Relaxed structures: SrMg5

The amount of Pb in SrMg5 was varied, by putting it in place of one Mg atom (6-fold site) in cells of 72, 36 and 18 atoms. In each cell the atoms and the lattice relaxed.

SrMg5 (P6/mmm), relaxed in LDA (GPAW) (doubtful: differences from other cells or methods may come from unequal k-meshes, smearings or other settings):
{"group": "P6/mmm", "cell": {"a": 6.041, "c": 4.949}, "sites": [["Mg", "2c", "1/3", "2/3", 0], ["Mg", "3g", 0, 0.5, 0.5], ["Sr", "1a", 0, 0, 0]]}

SrMg5 (P6/mmm), relaxed in SCAN (VASP) (doubtful: differences from other cells or methods may come from unequal k-meshes, smearings or other settings):
{"group": "P6/mmm", "cell": {"a": 6.167, "c": 5.022}, "sites": [["Mg", "2c", "1/3", "2/3", 0], ["Mg", "3g", 0, 0.5, 0.5], ["Sr", "1a", 0, 0, 0]]}

SrMg5 (P6/mmm), relaxed in HSE06 (our DFT code) (doubtful: differences from other cells or methods may come from unequal k-meshes, smearings or other settings):
{"group": "P6/mmm", "cell": {"a": 6.205, "c": 5.051}, "sites": [["Mg", "2c", "1/3", "2/3", 0], ["Mg", "3g", 0, 0.5, 0.5], ["Sr", "1a", 0, 0, 0]]}

Pb substituting for Mg (6-fold site) in SrMg5 (P6/mmm), 1.67% Pb, relaxed in r2SCAN (our DFT code) (doubtful: differences from other cells or methods may come from unequal k-meshes, smearings or other settings):
{"group": "P-6m2", "cell": {"a": 12.421, "c": 15.033}, "sites": [["Mg", "1e", "2/3", "1/3", 0], ["Mg", "2g", 0, 0, 0.3333], ["Mg", "2i", "2/3", "1/3", 0.3334], ["Mg", "3j", 0.1692, 0.3385, 0], ["Mg", "3j", 0.5003, 0.0005, 0], ["Mg", "3k", 0.0834, 0.1668, 0.5], ["Mg", "3k", 0.5833, 0.1667, 0.5], ["Mg", "6m", 0.0832, 0.417, 0.5], ["Mg", "6n", 0.0841, 0.1682, 0.1678], ["Mg", "6n", 0.1674, 0.3349, 0.334], ["Mg", "6n", 0.5001, 0.0002, 0.3335], ["Mg", "6n", 0.5834, 0.1667, 0.1668], ["Mg", "12o", 0.083, 0.4166, 0.167], ["Pb", "1a", 0, 0, 0], ["Sr", "1c", "1/3", "2/3", 0], ["Sr", "2h", "1/3", "2/3", 0.3343], ["Sr", "3j", 0.3327, 0.1664, 0], ["Sr", "6n", 0.333, 0.1665, 0.3331]]}

Pb substituting for Mg (6-fold site) in SrMg5 (P6/mmm), 1.67% Pb, relaxed in PBEsol (our DFT code) (doubtful: differences from other cells or methods may come from unequal k-meshes, smearings or other settings):
{"group": "P-6m2", "cell": {"a": 12.314, "c": 15.003}, "sites": [["Mg", "1e", "2/3", "1/3", 0], ["Mg", "2g", 0, 0, 0.3336], ["Mg", "2i", "2/3", "1/3", 0.3334], ["Mg", "3j", 0.1687, 0.3374, 0], ["Mg", "3j", 0.5004, 0.0007, 0], ["Mg", "3k", 0.0833, 0.1667, 0.5], ["Mg", "3k", 0.5833, 0.1666, 0.5], ["Mg", "6m", 0.0831, 0.4168, 0.5], ["Mg", "6n", 0.084, 0.1681, 0.1682], ["Mg", "6n", 0.1675, 0.335, 0.334], ["Mg", "6n", 0.5, 0, 0.3334], ["Mg", "6n", 0.5834, 0.1667, 0.1668], ["Mg", "12o", 0.0831, 0.4166, 0.1669], ["Pb", "1a", 0, 0, 0], ["Sr", "1c", "1/3", "2/3", 0], ["Sr", "2h", "1/3", "2/3", 0.334], ["Sr", "3j", 0.3325, 0.1663, 0], ["Sr", "6n", 0.3329, 0.1664, 0.3333]]}

Pb substituting for Mg (6-fold site) in SrMg5 (P6/mmm), 1.67% Pb, relaxed in HSE06 (our DFT code) (doubtful: differences from other cells or methods may come from unequal k-meshes, smearings or other settings):
{"group": "P-6m2", "cell": {"a": 12.458, "c": 15.061}, "sites": [["Mg", "1e", "2/3", "1/3", 0], ["Mg", "2g", 0, 0, 0.3335], ["Mg", "2i", "2/3", "1/3", 0.3334], ["Mg", "3j", 0.1691, 0.3383, 0], ["Mg", "3j", 0.5003, 0.0006, 0], ["Mg", "3k", 0.0833, 0.1667, 0.5], ["Mg", "3k", 0.5833, 0.1666, 0.5], ["Mg", "6m", 0.0833, 0.417, 0.5], ["Mg", "6n", 0.0841, 0.1682, 0.1681], ["Mg", "6n", 0.1676, 0.3352, 0.3342], ["Mg", "6n", 0.5, 0.0001, 0.3335], ["Mg", "6n", 0.5833, 0.1667, 0.1668], ["Mg", "12o", 0.083, 0.4165, 0.167], ["Pb", "1a", 0, 0, 0], ["Sr", "1c", "1/3", "2/3", 0], ["Sr", "2h", "1/3", "2/3", 0.3344], ["Sr", "3j", 0.3326, 0.1663, 0], ["Sr", "6n", 0.333, 0.1665, 0.3334]]}

Pb substituting for Mg (6-fold site) in SrMg5 (P6/mmm), 3.33% Pb, relaxed in r2SCAN (our DFT code) (doubtful: differences from other cells or methods may come from unequal k-meshes, smearings or other settings):
{"group": "P-62m", "cell": {"a": 10.745, "c": 10.049}, "sites": [["Mg", "1b", 0, 0, 0.5], ["Mg", "2c", "1/3", "2/3", 0], ["Mg", "2d", "1/3", "2/3", 0.5], ["Mg", "3f", 0, 0.3397, 0], ["Mg", "3g", 0, 0.3353, 0.5], ["Mg", "6i", 0, 0.1676, 0.2517], ["Mg", "12l", 0.167, 0.5001, 0.2497], ["Pb", "1a", 0, 0, 0], ["Sr", "3f", 0, 0.6696, 0], ["Sr", "3g", 0, 0.6669, 0.5]]}

Pb substituting for Mg (6-fold site) in SrMg5 (P6/mmm), 3.33% Pb, relaxed in PBEsol (our DFT code) (doubtful: differences from other cells or methods may come from unequal k-meshes, smearings or other settings):
{"group": "P-62m", "cell": {"a": 10.648, "c": 10.033}, "sites": [["Mg", "1b", 0, 0, 0.5], ["Mg", "2c", "1/3", "2/3", 0], ["Mg", "2d", "1/3", "2/3", 0.5], ["Mg", "3f", 0, 0.3382, 0], ["Mg", "3g", 0, 0.3352, 0.5], ["Mg", "6i", 0, 0.1675, 0.2523], ["Mg", "12l", 0.167, 0.5, 0.2496], ["Pb", "1a", 0, 0, 0], ["Sr", "3f", 0, 0.669, 0], ["Sr", "3g", 0, 0.6668, 0.5]]}

Pb substituting for Mg (6-fold site) in SrMg5 (P6/mmm), 3.33% Pb, relaxed in HSE06 (our DFT code) (doubtful: differences from other cells or methods may come from unequal k-meshes, smearings or other settings):
{"group": "P-62m", "cell": {"a": 10.774, "c": 10.077}, "sites": [["Mg", "1b", 0, 0, 0.5], ["Mg", "2c", "1/3", "2/3", 0], ["Mg", "2d", "1/3", "2/3", 0.5], ["Mg", "3f", 0, 0.3388, 0], ["Mg", "3g", 0, 0.3354, 0.5], ["Mg", "6i", 0, 0.1675, 0.2521], ["Mg", "12l", 0.1671, 0.5, 0.2495], ["Pb", "1a", 0, 0, 0], ["Sr", "3f", 0, 0.6692, 0], ["Sr", "3g", 0, 0.6667, 0.5]]}

Pb substituting for Mg (6-fold site) in SrMg5 (P6/mmm), 6.67% Pb, relaxed in r2SCAN (our DFT code) (doubtful: differences from other cells or methods may come from unequal k-meshes, smearings or other settings):
{"group": "R32", "cell": {"a": 10.803, "c": 14.919}, "sites": [["Mg", "6c", 0, 0, 0.1672], ["Mg", "9d", 0, 0.1664, 0], ["Mg", "9e", 0, 0.3406, 0.5], ["Mg", "18f", 0.0001, 0.1678, 0.6672], ["Pb", "3b", 0, 0, 0.5], ["Sr", "9e", 0, 0.6694, 0.5]]}

Pb substituting for Mg (6-fold site) in SrMg5 (P6/mmm), 6.67% Pb, relaxed in PBEsol (our DFT code) (doubtful: differences from other cells or methods may come from unequal k-meshes, smearings or other settings):
{"group": "R32", "cell": {"a": 10.705, "c": 14.91}, "sites": [["Mg", "6c", 0, 0, 0.1668], ["Mg", "9d", 0, 0.1665, 0], ["Mg", "9e", 0, 0.3386, 0.5], ["Mg", "18f", 0.0002, 0.1678, 0.3322], ["Pb", "3b", 0, 0, 0.5], ["Sr", "9e", 0, 0.6686, 0.5]]}

Pb substituting for Mg (6-fold site) in SrMg5 (P6/mmm), 6.67% Pb, relaxed in LDA (GPAW) (doubtful: differences from other cells or methods may come from unequal k-meshes, smearings or other settings):
{"group": "R32", "cell": {"a": 10.536, "c": 14.683}, "sites": [["Mg", "6c", 0, 0, 0.1669], ["Mg", "9d", 0, 0.1666, 0], ["Mg", "9e", 0, 0.3389, 0.5], ["Mg", "18f", 0.0003, 0.1678, 0.3323], ["Pb", "3b", 0, 0, 0.5], ["Sr", "9e", 0, 0.6686, 0.5]]}

Pb substituting for Mg (6-fold site) in SrMg5 (P6/mmm), 6.67% Pb, relaxed in SCAN (VASP) (doubtful: differences from other cells or methods may come from unequal k-meshes, smearings or other settings):
{"group": "R32", "cell": {"a": 10.77, "c": 14.846}, "sites": [["Mg", "6c", 0, 0, 0.1673], ["Mg", "9d", 0, 0.1666, 0], ["Mg", "9e", 0, 0.3412, 0.5], ["Mg", "18f", 0.0008, 0.1681, 0.3332], ["Pb", "3b", 0, 0, 0.5], ["Sr", "9e", 0, 0.6705, 0.5]]}

Pb substituting for Mg (6-fold site) in SrMg5 (P6/mmm), 6.67% Pb, relaxed in HSE06 (our DFT code) (doubtful: differences from other cells or methods may come from unequal k-meshes, smearings or other settings):
{"group": "R32", "cell": {"a": 10.835, "c": 14.951}, "sites": [["Mg", "6c", 0, 0, 0.167], ["Mg", "9d", 0, 0.1665, 0], ["Mg", "9e", 0, 0.3399, 0.5], ["Mg", "18f", 0.0002, 0.1678, 0.3325], ["Pb", "3b", 0, 0, 0.5], ["Sr", "9e", 0, 0.6691, 0.5]]}
